Crystal record: Fe2Pt2PdNi (Cm)

The starting structure is that of FePt (P4/mmm), with 1/3 of the Pt replaced by Pd and 1/3 of the Fe replaced by Ni in one ordered arrangement.

Method
LDA: plane-wave DFT (VASP), gave the structure
PET-OMat-S: machine-learned potential, relaxed for itself
PBE: plane-wave DFT (Quantum ESPRESSO), at the LDA geometry

Computing times, on virtual CPUs of a shared server
Method | k-points | One run
LDA (VASP) | 11×11×7 | not given
PBE (Quantum ESPRESSO) | 11×11×7 | 3.9 min on 16 CPUs
PET-OMat-S | n/a | under 1 s on 1 CPU
One run is the wall time to compute the 6-atom cell from scratch, at fixed geometry with those k-points, plus any analysis of its bands, orbitals and charges, which differs between methods.

The density of states is a broadened average over interpolated bands, and can be 20% or more from the value at the Fermi level itself. The spins were started parallel, and another order may lie lower. The k-mesh alone can make changes of about 3% in the density of states, so its trend here is hardly resolved.

Properties
Formation energy (eV/atom): LDA gives −0.094, PET-OMat-S gives −0.165
Spin moment per atom (μB): LDA gives 1.19, PBE gives 1.27
Volume per atom (Å³): LDA gives 12.80, PET-OMat-S gives 13.05
Bulk modulus (GPa): PET-OMat-S gives 160
Density of states at E_F (states/eV per atom): LDA gives 0.98, PBE gives 0.88

It has no band gap in LDA, and the states at the Fermi level are mainly Fe d and Ni d. The force field EAM disagrees on the bulk modulus, giving 202 GPa.

Stability
At 0 K, PET-OMat-S finds no imaginary vibration in a supercell of 48 atoms.

Structure
The crystal is monoclinic (Cm). Its primitive cell in POSCAR format:
Fe2Pt2PdNi
1.0
-4.0806 -1.8808 -0.0003
-4.0806 1.8808 -0.0003
1.4802 0 -5.0049
Fe Ni Pd Pt
2 1 1 2
Direct
0.0013 0.0013 0.0059
0.331 0.331 0.6588
0.6674 0.6674 0.3343
0.3334 0.3334 0.1649
0.6667 0.6667 0.8357
0.0003 0.0003 0.5004